Crystal record: Ni2In2Ge (P-3m1)

This crystal was derived from Ni2Zn2Ge (P-3m1) by replacing Zn by In.

Method
We optimised the atoms and lattice with plane-wave r2SCAN in our DFT code, keeping the symmetry. For comparison we relaxed it with PBEsol (our DFT code).

Computing times, on virtual CPUs of a shared Intel Xeon server
Method | k-points | One run
r2SCAN (our DFT code) | 12×12×8 | 1.7 min on 1 CPU
PBEsol (our DFT code) | 12×12×8 | 54 s on 1 CPU
MS2 (VASP) | 12×12×8 | not given
HSE06 (our DFT code) | 10×10×7 | 54 s on 8 CPUs
One run is the wall time to compute the 5-atom cell from scratch, at fixed geometry with those k-points, plus any analysis of its bands, orbitals and charges, which differs between methods.

The properties listed below are for a state with no moment on Ni. The plasma energy is the unscreened one, from the bands' slopes on the Fermi surface, which was sampled on a fine grid of its own, and not on the k-mesh. It is not the plasmon's energy, which is shifted by transitions between bands. Among metals that have been measured, Drude fits to optical data mostly come within 10% of such values for simple and noble metals. They are up to about 40% lower for transition metals and their compounds, and lower still for strongly correlated ones. The mean over directions is a root mean square, and can be far from the value in any one direction: here the values in the basal plane and along c differ by a factor of up to 1.8. The resistivity is only the part that phonons cause in a perfect, ordered crystal, by the Boltzmann equation with harmonic phonons and no thermal expansion. In tests, half of 74 compounds measured 1.1 to 2 times r2SCAN's value, or 1.2 to 2.1 times PBEsol's, in part from their defects. A quarter measured more, carbides often several times as much, and a few about a third less than was computed. The mean over directions is the inverse of the mean conductivity, and is near a polycrystal's value.

Structure
The crystal is trigonal (P-3m1). Its primitive cell in fractional coordinates:
a, b, c = 4.164, 4.164, 5.418 Å; α, β, γ = 90°, 90°, 120°
Ni 0.3333 0.6667 0.1323
Ni 0.6667 0.3333 0.8677
In 0.3333 0.6667 0.6467
In 0.6667 0.3333 0.3533
Ge 0 0 0

Properties
Property | Method and value
Formation energy (eV/atom) | r2SCAN gives −0.161, PBEsol gives −0.197
Volume per atom (Å³) | r2SCAN gives 16.27, PBEsol gives 16.08
Resistivity from phonons at 300 K (mean over directions), in μΩ cm | r2SCAN gives 14.6, PBEsol gives 12.6
Drude plasma energy (mean over directions), in eV | r2SCAN gives 4.95, PBEsol gives 4.90

It has no band gap in r2SCAN. It has none in HSE06 either. The machine-learned potential SevenNet-0 has no result, as it relaxes the crystal to another structure.

Stability
At 0 K, r2SCAN finds no imaginary vibration in a supercell of 160 atoms.